Relaxed structures: Ga3InN4

In Ga3InN4 at 20 GPa, every Ga atom was replaced by Al or Y. Each began in the structure of Ga3InN4, and the atoms and the lattice relaxed at 20 GPa within its symmetry.

Y3InN4 (R-3m), at 20 GPa, relaxed in PBEsol (VASP):
{"group": "R-3m", "cell": {"a": 3.319, "c": 31.658}, "sites": [["In", "3a", 0, 0, 0], ["N", "6c", 0, 0, 0.1237], ["N", "6c", 0, 0, 0.3733], ["Y", "3b", 0, 0, 0.5], ["Y", "6c", 0, 0, 0.2528]]}
